Relaxed structures: TiPtS2Se2

The amount of Cl in TiPtS2Se2 was varied, by putting it in place of one Se atom (next to 3 Pt) in cells of 24 and 12 atoms. In each cell the atoms and the lattice relaxed.

Cl substituting for Se (next to 3 Pt) in TiPtS2Se2 (P3m1), 12.5% Cl, relaxed in rev-vdW-DF2 (VASP):
{"group": "P3m1", "cell": {"a": 7.094, "c": 11.228}, "sites": [["Cl", "1a", 0, 0, 0.0123], ["Pt", "1b", "1/3", "2/3", 0.1363], ["Pt", "3d", 0.3377, 0.1688, 0.1393], ["S", "1a", 0, 0, 0.4926], ["S", "1c", "2/3", "1/3", 0.2423], ["S", "3d", 0.0008, 0.5004, 0.4915], ["S", "3d", 0.1682, 0.3364, 0.2507], ["Se", "1b", "1/3", "2/3", 0.7513], ["Se", "3d", 0, 0.5, 0.0092], ["Se", "3d", 0.3343, 0.1672, 0.7505], ["Ti", "1c", "2/3", "1/3", 0.6083], ["Ti", "3d", 0.1657, 0.3313, 0.6111]]}
